Relaxed structures: NiSi

Films of NiSi with (100) faces were cut to different thicknesses. Each has the bulk's composition, and bare surfaces. The in-plane lattice was held at the bulk's, and all atoms relaxed.

The (100) surface of NiSi (Pmmn), 4.4 Å film, relaxed in r2SCAN (VASP):
6
Lattice="3.2836 0 0 0 4.6706 0 0 0 15.9449" pbc="T T F"
Si 1.642 0.717 6.567
Ni 1.642 3.072 6.665
Ni 0 1.614 7.972
Si 0 3.953 7.972
Ni 1.642 3.072 9.279
Si 1.642 0.717 9.378

The (100) surface of NiSi (Pmmn), 4.4 Å film, relaxed in PBEsol (VASP):
6
Lattice="3.2809 0 0 0 4.678 0 0 0 15.9449" pbc="T T F"
Si 1.64 0.722 6.553
Ni 1.64 3.075 6.671
Ni 0 1.614 7.972
Si 0 3.957 7.972
Ni 1.64 3.075 9.274
Si 1.64 0.722 9.392

The (100) surface of NiSi (Pmmn), 5.9 Å film, relaxed in r2SCAN (VASP):
8
Lattice="3.2836 0 0 0 4.6706 0 0 0 17.4173" pbc="T T F"
Si 1.642 0.684 6.555
Ni 1.642 3.023 6.654
Si 0 3.922 7.906
Ni 0 1.572 7.974
Ni 1.642 3.098 9.444
Si 1.642 0.748 9.512
Ni 0 1.648 10.763
Si 0 3.987 10.862

The (100) surface of NiSi (Pmmn), 7.4 Å film, relaxed in r2SCAN (VASP):
10
Lattice="3.2836 0 0 0 4.6706 0 0 0 18.8897" pbc="T T F"
Si 1.642 0.716 6.539
Ni 1.642 3.045 6.644
Si 0 3.95 7.895
Ni 0 1.601 7.987
Si 1.642 0.748 9.445
Ni 1.642 3.115 9.445
Ni 0 1.601 10.902
Si 0 3.95 10.995
Ni 1.642 3.045 12.246
Si 1.642 0.716 12.35
